Computed properties of TiWRuPt (F-43m)

This crystal was built from TiWRuAl (F-43m; itself made from TiRu2Al by substitution) by replacing Al by Pt.

How was it computed?
Structure relaxed by r2SCAN in our DFT code. Relaxed separately: PBEsol (our DFT code) and the machine-learned potential MACE-MPA-0.

Computing times, on virtual CPUs of a shared Intel Xeon (Granite Rapids) server
Method | k-points | One run
r2SCAN (our DFT code) | 11×11×11 | 68 s on 1 CPU
r2SCAN (GPAW) | 11×11×11 | not given
PBEsol (our DFT code) | 11×11×11 | 37 s on 1 CPU
rSCAN (VASP) | 11×11×11 | not given
MACE-MPA-0 | n/a | under 1 s on 1 CPU
One run is the wall time to compute the 4-atom cell from scratch, at fixed geometry with those k-points, plus any analysis of its bands, orbitals and charges, which differs between methods.

A machine-learned potential finds that this structure, once disturbed, distorts and gains at least 312 meV per atom.

What does the calculation predict?
Property | Method and value
Formation energy (eV/atom) | r2SCAN gives −0.047, PBEsol gives −0.059, MACE-MPA-0 gives 0.001
Volume per atom (Å³) | r2SCAN gives 15.05, PBEsol gives 14.82, MACE-MPA-0 gives 15.26
Highest TO phonon at Γ (cm⁻¹) | PBEsol gives 217, MACE-MPA-0 gives 149

It has no band gap in r2SCAN.

What is known of its stability?
At 0 K, PBEsol finds it unstable against strain.

Where are the atoms?
The crystal is cubic (F-43m). Its primitive cell in JSON:
{"lattice_angstrom": [[0.0, 3.1106, 3.1106], [3.1106, 0.0, 3.1106], [3.1106, 3.1106, 0.0]], "species": ["Pt", "Ti", "Ru", "W"], "fractional": [[0.0, 0.0, 0.0], [0.5, 0.5, 0.5], [0.25, 0.25, 0.25], [0.75, 0.75, 0.75]]}